Relaxed structures: RaSrCaFeS6

In RaSrCaFeS6, the spins of the Fe atoms were started parallel, alternating in sign from one plane of Fe to the next, or absent. The atoms, the lattice and the sizes of the moments relaxed in each state.

RaSrCaFeS6 (F-43m), spins ferromagnetic, relaxed in PBEsol:
{"group": "F-43m", "cell": {"a": 9.683}, "sites": [["Ca", "4c", 0.25, 0.25, 0.25], ["Fe", "4d", 0.25, 0.25, 0.75], ["Ra", "4a", 0, 0, 0], ["S", "24g", 0.0198, 0.25, 0.75], ["Sr", "4b", 0, 0, 0.5]]}

RaSrCaFeS6 (started in F-43m), spins alternating (001) planes, relaxed in PBEsol:
{"group": "I-4m2", "cell": {"a": 6.853, "c": 9.676}, "sites": [["Ca", "2d", 0, 0.5, 0.75], ["Fe", "2c", 0, 0.5, 0.25], ["Ra", "2a", 0, 0, 0], ["S", "4f", 0, 0.5, 0.0196], ["S", "8h", 0.2304, 0.2696, 0.25], ["Sr", "2b", 0, 0, 0.5]]}

RaSrCaFeS6 (started in F-43m), spins alternating (111) planes, relaxed in PBEsol:
{"group": "R3m", "cell": {"a": 6.824, "c": 16.893}, "sites": [["Ca", "3a", 0, 0, 0.2499], ["Fe", "3a", 0, 0, 0.7499], ["Ra", "3a", 0, 0, 0], ["S", "9b", 0.0258, 0.5129, 0.4932], ["S", "9b", 0.1794, 0.3588, 0.3403], ["Sr", "3a", 0, 0, 0.4997]]}

RaSrCaFeS6 (F-43m), no spin, relaxed in PBEsol:
{"group": "F-43m", "cell": {"a": 9.645}, "sites": [["Ca", "4c", 0.25, 0.25, 0.25], ["Fe", "4d", 0.25, 0.25, 0.75], ["Ra", "4a", 0, 0, 0], ["S", "24g", 0.0203, 0.25, 0.75], ["Sr", "4b", 0, 0, 0.5]]}
